Trigonal SrPbHf2Si6O18 from first principles

This crystal was modelled from BaHfSi3O9 (P-6c2) by replacing Ba by Pb, then replacing 50% of the Pb by Sr in an ordered pattern.

Method
r2SCAN: meta-GGA DFT (VASP), gave the structure
HSE06@PBE: hybrid DFT (GPAW), at the r2SCAN geometry
PBEsol: plane-wave DFT (Quantum ESPRESSO), relaxed for itself

Computing times, on virtual CPUs of a shared AMD EPYC server
Method | k-points | One run
r2SCAN (VASP) | 4×4×2 | not given
PBEsol (Quantum ESPRESSO) | 4×4×2 | 2.8 min on 8 CPUs
LAK (VASP) | 4×4×2 | not given
HSE06@PBE (GPAW) | 2×2×1 | not given
One run is the wall time to compute the 28-atom cell from scratch, at fixed geometry with those k-points, plus any analysis of its bands, orbitals and charges, which differs between methods.

Spin-orbit coupling is left out of the properties listed below, though the crystal holds Pb.

Structure
data_SrPbHf2Si6O18
_symmetry_space_group_name_H-M 'P312'
_symmetry_Int_Tables_number 149
_cell_length_a 6.625
_cell_length_b 6.625
_cell_length_c 10.032
_cell_angle_alpha 90
_cell_angle_beta 90
_cell_angle_gamma 120
loop_
_atom_site_label
_atom_site_fract_x
_atom_site_fract_y
_atom_site_fract_z
O1 0.419 0.1284 0.2489
O2 0.3064 0.3955 0.1153
O3 0.3086 0.3971 0.3843
Si1 0.6183 0.0518 0.2493
Sr1 0 0 0
Pb1 0 0 0.5
Hf1 0.3333 0.6667 0
Hf2 0.3333 0.6667 0.5

Properties
Property | r2SCAN | HSE06@PBE | PBEsol
Band gap (eV) | 4.57 | 5.60 | 4.17
Formation energy (eV/atom) | −3.182 | n/a | −2.981
Volume per atom (Å³) | 13.62 | n/a | 13.61
Harmonic-mean electron mass (m_e) | 1.575 | n/a | 1.398
Harmonic-mean hole mass (m_e) | 1.94 | n/a | 1.93

In r2SCAN the gap is indirect; the valence edge is mainly O p; the conduction edge is mainly Pb p and O p. Local-orbital LDA in the program SIESTA disagrees on the harmonic-mean hole mass, giving 2.57 m_e.

Stability
At 0 K, the machine-learned potential SevenNet-0 finds no imaginary vibration at the zone centre.